Crystal record: In3SbTe6 (Pm)

In3SbTe6 was modelled from In2Te3 (R-3m) by replacing 25% of the In by Sb in an ordered pattern.

How was it computed?
VASP relaxed the cell in r2SCAN+D3(BJ), with PBE PAW potentials (In_d, Sb, Te), a 450 eV cutoff, Gaussian smearing of 0.1 eV. A copy was also relaxed with rev-vdW-DF2 (VASP).

Computing times, on virtual CPUs of a shared Intel Xeon server
Method | k-points | One run
r2SCAN+D3(BJ) (VASP) | 7×4×3 | not given
r2SCAN+D3(BJ) (GPAW) | 7×4×3 | 10 min on 8 CPUs
rev-vdW-DF2 (VASP) | 7×4×3 | not given
r2SCAN+D4 (VASP) | 7×4×3 | not given
HSE06 (VASP) | 4×2×2 | not given
One run is the wall time to compute the 10-atom cell from scratch, at fixed geometry with those k-points, plus any analysis of its bands, orbitals and charges, which differs between methods.

The density of states is a broadened average over interpolated bands, and can be 20% or more from the value at the Fermi level itself.

What does the calculation predict?
Property | r2SCAN+D3(BJ) | rev-vdW-DF2
Formation energy (eV/atom) | −0.324 | −0.217
Volume per atom (Å³) | 31.91 | 31.44
Density of states within 0.4 eV of E_F (states/eV per atom) | 0.24 | 0.37

It has no band gap in r2SCAN+D3(BJ), and the states at the Fermi level are mainly Te p.

What is known of its stability?
Its r2SCAN+D3(BJ) energy of mixing from In2Te3 and Sb2Te3 in the R-3m structure is −10 meV/atom.

Where are the atoms?
The crystal is monoclinic (Pm). Its primitive cell in extended XYZ format, in Å:
10
Lattice="4.2672 0 0 0 -7.3606 0.089 0 2.5687 -10.1914" pbc="T T T"
Sb 2.134 -6.125 -1.864
In 0 -2.528 -1.94
In 2.134 1.32 -8.191
In 0 -2.443 -8.11
Te 0 -4.949 -3.568
Te 2.134 -1.203 -3.474
Te 0 0.046 -6.727
Te 2.134 -3.6 -6.574
Te 0 -4.689 -10.026
Te 2.134 -3.469 0.005